Relaxed structures: AgBi2

In AgBi2, every Ag atom was replaced by Mg or Au. Each began in the structure of AgBi2, and the atoms and the lattice relaxed within its symmetry.

AgBi2 (P6/mmm), unstable to distortion according to a learned potential, relaxed in PBE (VASP):
{"group": "P6/mmm", "cell": {"a": 5.559, "c": 3.228}, "sites": [["Ag", "1a", 0, 0, 0], ["Bi", "2d", "1/3", "2/3", 0.5]]}

AgBi2 (P6/mmm), unstable to distortion according to a learned potential, relaxed in PBE+D3 (Quantum ESPRESSO):
{"group": "P6/mmm", "cell": {"a": 5.504, "c": 3.195}, "sites": [["Ag", "1a", 0, 0, 0], ["Bi", "2d", "1/3", "2/3", 0.5]]}

AgBi2 (P6/mmm), unstable to distortion according to a learned potential, relaxed in r2SCAN (VASP):
{"group": "P6/mmm", "cell": {"a": 5.53, "c": 3.205}, "sites": [["Ag", "1a", 0, 0, 0], ["Bi", "2d", "1/3", "2/3", 0.5]]}

MgBi2 (P6/mmm), unstable to distortion according to a learned potential, relaxed in PBE+D3 (Quantum ESPRESSO):
{"group": "P6/mmm", "cell": {"a": 5.629, "c": 3.273}, "sites": [["Bi", "2d", "1/3", "2/3", 0.5], ["Mg", "1a", 0, 0, 0]]}

MgBi2 (P6/mmm), unstable to distortion according to a learned potential, relaxed in r2SCAN (VASP):
{"group": "P6/mmm", "cell": {"a": 5.666, "c": 3.231}, "sites": [["Bi", "2d", "1/3", "2/3", 0.5], ["Mg", "1a", 0, 0, 0]]}

AuBi2 (P6/mmm), unstable to distortion according to a learned potential, relaxed in PBE (VASP):
{"group": "P6/mmm", "cell": {"a": 5.528, "c": 3.16}, "sites": [["Au", "1a", 0, 0, 0], ["Bi", "2d", "1/3", "2/3", 0.5]]}

MgBi2 (P6/mmm), held on the lattice of AgBi2, relaxed in PBE (VASP):
{"group": "P6/mmm", "cell": {"a": 5.56, "c": 3.228}, "sites": [["Bi", "2d", "1/3", "2/3", 0.5], ["Mg", "1a", 0, 0, 0]]}
